Relaxed structures: YBi

In YBi, every Bi atom was replaced by P, As or Sb. Each began in the structure of YBi, and the atoms and the lattice relaxed within its symmetry.

YBi (Fm-3m), relaxed in AM05 (VASP):
{"group": "Fm-3m", "cell": {"a": 6.241}, "sites": [["Bi", "4a", 0, 0, 0], ["Y", "4b", 0, 0, 0.5]]}

YP (Fm-3m), relaxed in AM05 (VASP):
{"group": "Fm-3m", "cell": {"a": 5.603}, "sites": [["P", "4a", 0, 0, 0], ["Y", "4b", 0, 0, 0.5]]}

YSb (Fm-3m), relaxed in AM05 (VASP):
{"group": "Fm-3m", "cell": {"a": 6.12}, "sites": [["Sb", "4a", 0, 0, 0], ["Y", "4b", 0, 0, 0.5]]}

YSb (Fm-3m), held on the lattice of YBi, relaxed in PBE (GPAW):
{"group": "Fm-3m", "cell": {"a": 6.327}, "sites": [["Sb", "4a", 0, 0, 0], ["Y", "4b", 0, 0, 0.5]]}

YSb (Fm-3m), held on the lattice of YBi, relaxed in AM05 (VASP):
{"group": "Fm-3m", "cell": {"a": 6.241}, "sites": [["Sb", "4a", 0, 0, 0], ["Y", "4b", 0, 0, 0.5]]}
